Relaxed structures: CoPd7

In CoPd7, every Pd atom was replaced by Al, Fe, Ru or Pt. Each began in the structure of CoPd7, and the atoms and the lattice relaxed within its symmetry.

CoPd7 (Fm-3m), spin-polarized, relaxed in LDA (VASP):
{"group": "Fm-3m", "cell": {"a": 7.617}, "sites": [["Co", "4a", 0, 0, 0], ["Pd", "4b", 0, 0, 0.5], ["Pd", "24d", 0, 0.25, 0.25]]}

CoPd7 (Fm-3m), spin-polarized, relaxed in SOGGA (VASP):
{"group": "Fm-3m", "cell": {"a": 7.651}, "sites": [["Co", "4a", 0, 0, 0], ["Pd", "4b", 0, 0, 0.5], ["Pd", "24d", 0, 0.25, 0.25]]}

CoAl7 (Fm-3m), relaxed in PBEsol (our DFT code):
{"group": "Fm-3m", "cell": {"a": 7.783}, "sites": [["Al", "4b", 0, 0, 0.5], ["Al", "24d", 0, 0.25, 0.25], ["Co", "4a", 0, 0, 0]]}

CoAl7 (Fm-3m), relaxed in LDA (VASP):
{"group": "Fm-3m", "cell": {"a": 7.728}, "sites": [["Al", "4b", 0, 0, 0.5], ["Al", "24d", 0, 0.25, 0.25], ["Co", "4a", 0, 0, 0]]}

CoAl7 (Fm-3m), relaxed in SOGGA (VASP):
{"group": "Fm-3m", "cell": {"a": 7.771}, "sites": [["Al", "4b", 0, 0, 0.5], ["Al", "24d", 0, 0.25, 0.25], ["Co", "4a", 0, 0, 0]]}

CoAl7 (Fm-3m), relaxed in HSE06 (our DFT code) (doubtful: a missing or small moment may come from starting with too little spin, or none):
{"group": "Fm-3m", "cell": {"a": 7.788}, "sites": [["Al", "4b", 0, 0, 0.5], ["Al", "24d", 0, 0.25, 0.25], ["Co", "4a", 0, 0, 0]]}

CoFe7 (Fm-3m), spin-polarized, relaxed in LDA (VASP) (doubtful):
{"group": "Fm-3m", "cell": {"a": 6.75}, "sites": [["Co", "4a", 0, 0, 0], ["Fe", "4b", 0, 0, 0.5], ["Fe", "24d", 0, 0.25, 0.25]]}

CoRu7 (Fm-3m), relaxed in SOGGA (VASP):
{"group": "Fm-3m", "cell": {"a": 7.443}, "sites": [["Co", "4a", 0, 0, 0], ["Ru", "4b", 0, 0, 0.5], ["Ru", "24d", 0, 0.25, 0.25]]}

CoPt7 (Fm-3m), spin-polarized, relaxed in SOGGA (VASP):
{"group": "Fm-3m", "cell": {"a": 7.726}, "sites": [["Co", "4a", 0, 0, 0], ["Pt", "4b", 0, 0, 0.5], ["Pt", "24d", 0, 0.25, 0.25]]}

CoAl7 (Fm-3m), held on the lattice of CoPd7, spin-polarized, relaxed in PBEsol (our DFT code):
{"group": "Fm-3m", "cell": {"a": 7.686}, "sites": [["Al", "4b", 0, 0, 0.5], ["Al", "24d", 0, 0.25, 0.25], ["Co", "4a", 0, 0, 0]]}

CoAl7 (Fm-3m), held on the lattice of CoPd7, spin-polarized, relaxed in LDA (VASP):
{"group": "Fm-3m", "cell": {"a": 7.617}, "sites": [["Al", "4b", 0, 0, 0.5], ["Al", "24d", 0, 0.25, 0.25], ["Co", "4a", 0, 0, 0]]}

CoAl7 (Fm-3m), held on the lattice of CoPd7, spin-polarized, relaxed in SOGGA (VASP):
{"group": "Fm-3m", "cell": {"a": 7.651}, "sites": [["Al", "4b", 0, 0, 0.5], ["Al", "24d", 0, 0.25, 0.25], ["Co", "4a", 0, 0, 0]]}

CoAl7 (Fm-3m), held on the lattice of CoPd7, spin-polarized, relaxed in r2SCAN (our DFT code):
{"group": "Fm-3m", "cell": {"a": 7.768}, "sites": [["Al", "4b", 0, 0, 0.5], ["Al", "24d", 0, 0.25, 0.25], ["Co", "4a", 0, 0, 0]]}

CoAl7 (Fm-3m), held on the lattice of CoPd7, spin-polarized, relaxed in HSE06 (our DFT code) (doubtful):
{"group": "Fm-3m", "cell": {"a": 7.791}, "sites": [["Al", "4b", 0, 0, 0.5], ["Al", "24d", 0, 0.25, 0.25], ["Co", "4a", 0, 0, 0]]}
